Relaxed structures: BeGeN2

In BeGeN2, every N atom was replaced by P or Sb. Each began in the structure of BeGeN2, and the atoms and the lattice relaxed within its symmetry.

BeGeN2 (I-42d), relaxed in AM05 (VASP):
{"group": "I-42d", "cell": {"a": 4.197, "c": 8.479}, "sites": [["Be", "4a", 0, 0, 0], ["Ge", "4b", 0, 0, 0.5], ["N", "8d", 0.2272, 0.75, 0.125]]}

BeGeN2 (I-42d), relaxed in optPBE-vdW (VASP):
{"group": "I-42d", "cell": {"a": 4.22, "c": 8.513}, "sites": [["Be", "4a", 0, 0, 0], ["Ge", "4b", 0, 0, 0.5], ["N", "8d", 0.2294, 0.75, 0.125]]}

BeGeN2 (I-42d), relaxed in LC-ωPBE+SOC (our DFT code):
{"group": "I-42d", "cell": {"a": 4.145, "c": 8.379}, "sites": [["Be", "4a", 0, 0, 0], ["Ge", "4b", 0, 0, 0.5], ["N", "8d", 0.2352, 0.75, 0.125]]}

BeGeP2 (I-42d), relaxed in r2SCAN (our DFT code):
{"group": "I-42d", "cell": {"a": 5.185, "c": 10.399}, "sites": [["Be", "4a", 0, 0, 0], ["Ge", "4b", 0, 0, 0.5], ["P", "8d", 0.2244, 0.75, 0.125]]}

BeGeP2 (I-42d), relaxed in PBEsol (our DFT code):
{"group": "I-42d", "cell": {"a": 5.16, "c": 10.364}, "sites": [["Be", "4a", 0, 0, 0], ["Ge", "4b", 0, 0, 0.5], ["P", "8d", 0.2211, 0.75, 0.125]]}

BeGeP2 (I-42d), relaxed in optPBE-vdW (VASP):
{"group": "I-42d", "cell": {"a": 5.23, "c": 10.501}, "sites": [["Be", "4a", 0, 0, 0], ["Ge", "4b", 0, 0, 0.5], ["P", "8d", 0.2212, 0.75, 0.125]]}

BeGeP2 (I-42d), relaxed in HSE06 (our DFT code):
{"group": "I-42d", "cell": {"a": 5.175, "c": 10.383}, "sites": [["Be", "4a", 0, 0, 0], ["Ge", "4b", 0, 0, 0.5], ["P", "8d", 0.2237, 0.75, 0.125]]}

BeGeSb2 (I-42d), relaxed in PBEsol (our DFT code):
{"group": "I-42d", "cell": {"a": 5.831, "c": 11.733}, "sites": [["Be", "4a", 0, 0, 0], ["Ge", "4b", 0, 0, 0.5], ["Sb", "8d", 0.2174, 0.75, 0.125]]}

BeGeSb2 (I-42d), relaxed in AM05 (VASP):
{"group": "I-42d", "cell": {"a": 5.854, "c": 11.777}, "sites": [["Be", "4a", 0, 0, 0], ["Ge", "4b", 0, 0, 0.5], ["Sb", "8d", 0.2176, 0.75, 0.125]]}

BeGeSb2 (I-42d), relaxed in optPBE-vdW (VASP):
{"group": "I-42d", "cell": {"a": 5.939, "c": 11.952}, "sites": [["Be", "4a", 0, 0, 0], ["Ge", "4b", 0, 0, 0.5], ["Sb", "8d", 0.2169, 0.75, 0.125]]}

BeGeSb2 (I-42d), relaxed in HSE06 (our DFT code):
{"group": "I-42d", "cell": {"a": 5.853, "c": 11.754}, "sites": [["Be", "4a", 0, 0, 0], ["Ge", "4b", 0, 0, 0.5], ["Sb", "8d", 0.2199, 0.75, 0.125]]}

BeGeSb2 (I-42d), relaxed in LC-ωPBE+SOC (our DFT code):
{"group": "I-42d", "cell": {"a": 5.765, "c": 11.558}, "sites": [["Be", "4a", 0, 0, 0], ["Ge", "4b", 0, 0, 0.5], ["Sb", "8d", 0.2242, 0.75, 0.125]]}
